Orthorhombic Co2RhNi from first principles

This crystal was modelled from Co2PdNi (Cmmm; itself made from Co by substitution) by replacing Pd by Rh.

We optimised the atoms and lattice with plane-wave PBEsol in VASP, keeping the symmetry.

Computing times, on virtual CPUs of a shared server
Method | k-points | One run
PBEsol (VASP) | 10×10×16 | 2.2 min on 4 CPUs
One run is the wall time to compute the 4-atom cell from scratch, at fixed geometry with those k-points, plus any analysis of its bands, orbitals and charges, which differs between methods.

The plasma energy is the unscreened one, from the bands' slopes on the Fermi surface, which was sampled on a fine grid of its own, and not on the k-mesh. It is not the plasmon's energy, which is shifted by transitions between bands. Among metals that have been measured, Drude fits to optical data mostly come within 10% of such values for simple and noble metals. They are up to about 40% lower for transition metals and their compounds, and lower still for strongly correlated ones. The mean over directions is a root mean square. Bulk Co2RhNi was computed with parallel spins. At its relaxed geometry under PBEsol, the lower of two antiparallel starts ends about 50 meV per magnetic atom higher, and no other order was tried.

data_Co2RhNi
_symmetry_space_group_name_H-M 'Cmmm'
_symmetry_Int_Tables_number 65
_cell_length_a 5.031
_cell_length_b 7.117
_cell_length_c 2.533
_cell_angle_alpha 90
_cell_angle_beta 90
_cell_angle_gamma 90
loop_
_atom_site_label
_atom_site_fract_x
_atom_site_fract_y
_atom_site_fract_z
Co1 0.25 0.25 0.5
Ni1 0 0.5 0
Rh1 0 0 0

Property | PBEsol
Formation energy (eV/atom) | 0.059
Spin moment per atom (μB) | 1.11
Volume per atom (Å³) | 11.34
Drude plasma energy (mean over directions), in eV | 6.48

It has no band gap in PBEsol, and the states at the Fermi level are mainly Co d and Rh d.

In PBEsol it is unstable against its elements.